Orthorhombic Lu2Sc6SbAs7 from first principles

This crystal was built from YSc3Sb4 (Cmmm) by replacing 87.5% of the Sb by As in an ordered pattern, then replacing Y by Lu.

Method
The geometry is from r2SCAN (VASP, 500 eV cutoff) under symmetry constraints. Values from PBEsol (VASP), the machine-learned potential SevenNet-l3i5 and MS-B86bl (VASP) follow a separate relaxation.

Computing times, on virtual CPUs of a shared Intel Xeon server
Method | k-points | One run
r2SCAN (VASP) | 4×4×4 | not given
r2SCAN (GPAW) | 4×4×4 | 2.8 h on 8 CPUs
PBEsol (VASP) | 4×4×4 | not given
mBJ (VASP) | 4×4×4 | not given
MS-B86bl (VASP) | 4×4×4 | not given
SevenNet-l3i5 | n/a | under 1 s on 1 CPU
One run is the wall time to compute the 16-atom cell from scratch, at fixed geometry with those k-points, plus any analysis of its bands, orbitals and charges, which differs between methods.

MS-B86bl is a meta-GGA “made simple”, meant for molecules on metals.

Structure
The crystal is orthorhombic (Imm2). Its primitive cell in fractional coordinates:
a, b, c = 7.917, 7.899, 7.899 Å; α, β, γ = 89.85°, 59.92°, 59.92°
Sc 0.5013 0.5062 0.5062
Sc 0.9862 0.5062 0.5062
Sc 0.9999 0.0001 0.5001
Sc 0.501 0.9932 0.5048
Sc 0.9999 0.5001 0.0001
Sc 0.501 0.5048 0.9932
Lu 0.0114 0.9937 0.9937
Lu 0.5011 0.9937 0.9937
As 0.9949 0.2551 0.2551
As 0.5052 0.7448 0.7448
As 0.006 0.744 0.744
As 0.5001 0.747 0.2527
As 0.0002 0.747 0.2527
As 0.5001 0.2527 0.747
As 0.0002 0.2527 0.747
Sb 0.4915 0.2585 0.2585

Lu has 5 As at 2.76 to 2.83 and 1 Sb at 2.91 Å.

Properties
Property | Method and value
Formation energy (eV/atom) | r2SCAN gives −1.545, PBEsol gives −1.341, SevenNet-l3i5 gives −1.319, MS-B86bl gives −1.360
Volume per atom (Å³) | r2SCAN gives 21.81, PBEsol gives 21.05, SevenNet-l3i5 gives 21.99, MS-B86bl gives 21.92
Bulk modulus (GPa) | SevenNet-l3i5 gives 77

It has no band gap in r2SCAN.

Stability
At 0 K, SevenNet-l3i5 finds no imaginary vibration at the zone centre.